Monoclinic Sr3BiNiO6 from first principles

The starting structure is that of LiSr3BiO6 (Cc), with Li replaced by Ni.

Method
VASP relaxed the atoms and the lattice in PBE+U, with PBE PAW potentials (O, Ni_pv, Sr_sv, Bi), a 520 eV cutoff, Gaussian smearing of 0.05 eV, U = 6.2 eV on Ni d and 3×3×3 k-points along the computed cell's own vectors. r2SCAN was run once at that geometry, with no U, from the same starting spins. The spins are collinear and spin–orbit coupling is left out, so no moment has an orbital part. An atom's moment is the part within a sphere round it, so the atoms' moments needn't add up to the cell's. In a test, such moments on V to Ni lay typically 0.2 to 0.4 μB from measured ordered moments. In a test, a search of spin orders like the one below ended with antiparallel spins for three in four known antiferromagnets, and with parallel ones for seven in eight ferromagnets.

Computing times, on virtual CPUs of a shared Intel Xeon server
Method | k-points | Work | Runs | Total CPU time
PBE+U (VASP) | 3×3×3 | 1 cell of 22 atoms, relaxed | 8 | 2.3 h
r2SCAN (VASP) | 3×3×3 | 1 cell of 22 atoms, fixed geometry | 1 | 39 min
A total includes any relaxation, mostly from another method's geometry, and further runs for band edges, spin states, other properties or references, whose cells and meshes can differ.

The PBE+U formation energy is against the pure elements, each relaxed by the same method but with no U on Ni. It includes the fitted corrections of Wang et al. (2021) that the Materials Project uses: −0.687 eV for each O and −2.541 eV for each Ni. In a test on known compounds, such values lay typically 0.05 eV per atom from measured enthalpies, and over 0.18 in one case of ten. It doesn't show whether the crystal is stable against other compounds.

Structure
The crystal is monoclinic (C2/c). Its 22-atom cell in fractional coordinates:
a, b, c = 7.032, 7.032, 7.029 Å; α, β, γ = 92.06°, 92.06°, 92.11°
O 0.9068 0.2107 0.5467
O 0.0234 0.4108 0.2092
O 0.7092 0.58 0.4504
O 0.2107 0.9068 0.0467
O 0.58 0.7092 0.9504
O 0.4108 0.0234 0.7092
O 0.0909 0.787 0.458
O 0.9742 0.5868 0.7955
O 0.2885 0.4177 0.5543
O 0.787 0.0909 0.958
O 0.4177 0.2885 0.0543
O 0.5868 0.9742 0.2955
Ni 0.8194 0.1783 0.2523
Ni 0.1783 0.8194 0.7523
Sr 0.7443 0.9047 0.6078
Sr 0.0929 0.2533 0.8969
Sr 0.4139 0.5838 0.2523
Sr 0.9047 0.7443 0.1078
Sr 0.5838 0.4139 0.7523
Sr 0.2533 0.0929 0.3969
Bi 0.9988 0.4988 0.5023
Bi 0.4988 0.9988 0.0023

Spin moments in μB, in the same order of atoms:
PBE+U: 0.01 0.01 −0.01 0.01 −0.01 0.01 0.01 0.01 −0.01 0.01 −0.01 0.01 1.03 1.03 0.00 0.00 0.00 0.00 0.00 0.00 −0.01 −0.01
r2SCAN: 0.02 0.02 −0.01 0.02 −0.01 0.02 0.02 0.02 −0.01 0.02 −0.01 0.02 1.06 1.06 0.00 0.00 0.00 0.00 0.00 0.00 −0.01 −0.01

Results
Property | Method and value
Net spin moment of the 22-atom cell | PBE+U gives 2.00 μB, r2SCAN gives 2.07 μB
Formation energy | PBE+U gives −2.242 eV/atom
Volume | PBE+U gives 15.76 Å³ per atom

In PBE+U the state given has parallel spins, and a gap at the computed k-points. Its spins started with sizes of 3 μB on Ni. The crystal was first relaxed from a start with parallel spins, and one other pattern of signs was then tried at that geometry. The first state is the one given. The other had antiparallel spins that cancel, and lay within 1 meV per atom of Ni of it, above or below. So small a difference leaves the true order open. The relaxation kept the symmetry of the atoms and their starting spins. Any distortions of under 0.02 Å were then averaged out. The crystal started in the space group Cc and ended in C2/c.